Relaxed structures: BaAuAl6

In BaAuAl6, one Al atom in 24 (5-fold site) was replaced by Ga or Sn. All runs used one cell of 32 atoms, in which the atoms and the lattice relaxed.

BaAuAl6 (P4/mmm), relaxed in HSE06:
{"group": "P4/mmm", "cell": {"a": 4.456, "c": 8.504}, "sites": [["Al", "2h", 0.5, 0.5, 0.1547], ["Al", "4i", 0, 0.5, 0.3318], ["Au", "1b", 0, 0, 0.5], ["Ba", "1a", 0, 0, 0]]}

Ga substituting for Al (5-fold site) in BaAuAl6 (P4/mmm), 1 in 24, relaxed in r2SCAN:
{"group": "I4mm", "cell": {"a": 8.901, "c": 17.028}, "sites": [["Al", "2a", 0, 0, 0.1739], ["Al", "2a", 0, 0, 0.6721], ["Al", "2a", 0, 0, 0.8276], ["Al", "4b", 0, 0.5, 0.1722], ["Al", "4b", 0, 0.5, 0.3278], ["Al", "8d", 0, 0.2485, 0.4155], ["Al", "8d", 0, 0.2496, 0.0841], ["Al", "8d", 0, 0.2498, 0.916], ["Al", "8d", 0, 0.25, 0.5838], ["Au", "8c", 0.2497, 0.2497, 0.4996], ["Ba", "8c", 0.2493, 0.2493, 0.2503], ["Ga", "2a", 0, 0, 0.3285]]}

Ga substituting for Al (5-fold site) in BaAuAl6 (P4/mmm), 1 in 24, relaxed in PBEsol:
{"group": "I4mm", "cell": {"a": 8.86, "c": 16.878}, "sites": [["Al", "2a", 0, 0, 0.1751], ["Al", "2a", 0, 0, 0.6729], ["Al", "2a", 0, 0, 0.8267], ["Al", "4b", 0, 0.5, 0.1731], ["Al", "4b", 0, 0.5, 0.327], ["Al", "8d", 0, 0.2482, 0.4149], ["Al", "8d", 0, 0.2494, 0.0847], ["Al", "8d", 0, 0.2499, 0.9155], ["Al", "8d", 0, 0.2501, 0.5843], ["Au", "8c", 0.2497, 0.2497, 0.4997], ["Ba", "8c", 0.2494, 0.2494, 0.2503], ["Ga", "2a", 0, 0, 0.3277]]}

Ga substituting for Al (5-fold site) in BaAuAl6 (P4/mmm), 1 in 24, relaxed in r2SCAN+SOC:
{"group": "I4mm", "cell": {"a": 8.888, "c": 17.025}, "sites": [["Al", "2a", 0, 0, 0.1739], ["Al", "2a", 0, 0, 0.6721], ["Al", "2a", 0, 0, 0.8275], ["Al", "4b", 0, 0.5, 0.1723], ["Al", "4b", 0, 0.5, 0.3279], ["Al", "8d", 0, 0.2482, 0.4157], ["Al", "8d", 0, 0.2497, 0.0839], ["Al", "8d", 0, 0.2498, 0.9162], ["Al", "8d", 0, 0.25, 0.5836], ["Au", "8c", 0.2497, 0.2497, 0.4996], ["Ba", "8c", 0.2493, 0.2493, 0.2503], ["Ga", "2a", 0, 0, 0.3284]]}

Ga substituting for Al (5-fold site) in BaAuAl6 (P4/mmm), 1 in 24, relaxed in HSE06:
{"group": "I4mm", "cell": {"a": 8.901, "c": 16.977}, "sites": [["Al", "2a", 0, 0, 0.1742], ["Al", "2a", 0, 0, 0.6726], ["Al", "2a", 0, 0, 0.8271], ["Al", "4b", 0, 0.5, 0.1728], ["Al", "4b", 0, 0.5, 0.3274], ["Al", "8d", 0, 0.2485, 0.4153], ["Al", "8d", 0, 0.2497, 0.0844], ["Al", "8d", 0, 0.2498, 0.9157], ["Al", "8d", 0, 0.25, 0.5841], ["Au", "8c", 0.2497, 0.2497, 0.4997], ["Ba", "8c", 0.2495, 0.2495, 0.2503], ["Ga", "2a", 0, 0, 0.3278]]}

Sn substituting for Al (5-fold site) in BaAuAl6 (P4/mmm), 1 in 24, relaxed in r2SCAN:
{"group": "I4mm", "cell": {"a": 8.972, "c": 17.037}, "sites": [["Al", "2a", 0, 0, 0.1681], ["Al", "2a", 0, 0, 0.6718], ["Al", "2a", 0, 0, 0.828], ["Al", "4b", 0, 0.5, 0.1713], ["Al", "4b", 0, 0.5, 0.3266], ["Al", "8d", 0, 0.249, 0.5844], ["Al", "8d", 0, 0.2495, 0.9156], ["Al", "8d", 0, 0.2516, 0.0834], ["Al", "8d", 0, 0.2626, 0.4194], ["Au", "8c", 0.2498, 0.2498, 0], ["Ba", "8c", 0.2491, 0.2491, 0.7487], ["Sn", "2a", 0, 0, 0.3303]]}

Sn substituting for Al (5-fold site) in BaAuAl6 (P4/mmm), 1 in 24, relaxed in PBEsol:
{"group": "I4mm", "cell": {"a": 8.92, "c": 16.91}, "sites": [["Al", "2a", 0, 0, 0.1691], ["Al", "2a", 0, 0, 0.6726], ["Al", "2a", 0, 0, 0.8271], ["Al", "4b", 0, 0.5, 0.172], ["Al", "4b", 0, 0.5, 0.3257], ["Al", "8d", 0, 0.2489, 0.5849], ["Al", "8d", 0, 0.2495, 0.915], ["Al", "8d", 0, 0.2516, 0.0839], ["Al", "8d", 0, 0.2626, 0.4189], ["Au", "8c", 0.2498, 0.2498, 0.0001], ["Ba", "8c", 0.2491, 0.2491, 0.7487], ["Sn", "2a", 0, 0, 0.3296]]}

Sn substituting for Al (5-fold site) in BaAuAl6 (P4/mmm), 1 in 24, relaxed in r2SCAN+SOC:
{"group": "I4mm", "cell": {"a": 8.945, "c": 17.07}, "sites": [["Al", "2a", 0, 0, 0.1682], ["Al", "2a", 0, 0, 0.6718], ["Al", "2a", 0, 0, 0.8278], ["Al", "4b", 0, 0.5, 0.1714], ["Al", "4b", 0, 0.5, 0.3266], ["Al", "8d", 0, 0.249, 0.5842], ["Al", "8d", 0, 0.2494, 0.9157], ["Al", "8d", 0, 0.2515, 0.0833], ["Al", "8d", 0, 0.2625, 0.4196], ["Au", "8c", 0.2498, 0.2498, 0], ["Ba", "8c", 0.2491, 0.2491, 0.7487], ["Sn", "2a", 0, 0, 0.3302]]}

Sn substituting for Al (5-fold site) in BaAuAl6 (P4/mmm), 1 in 24, relaxed in HSE06:
{"group": "I4mm", "cell": {"a": 8.969, "c": 16.987}, "sites": [["Al", "2a", 0, 0, 0.1687], ["Al", "2a", 0, 0, 0.6722], ["Al", "2a", 0, 0, 0.8274], ["Al", "4b", 0, 0.5, 0.1718], ["Al", "4b", 0, 0.5, 0.3262], ["Al", "8d", 0, 0.249, 0.5846], ["Al", "8d", 0, 0.2493, 0.9153], ["Al", "8d", 0, 0.2515, 0.0837], ["Al", "8d", 0, 0.2623, 0.4191], ["Au", "8c", 0.2497, 0.2497, 0.0001], ["Ba", "8c", 0.249, 0.249, 0.7487], ["Sn", "2a", 0, 0, 0.3299]]}
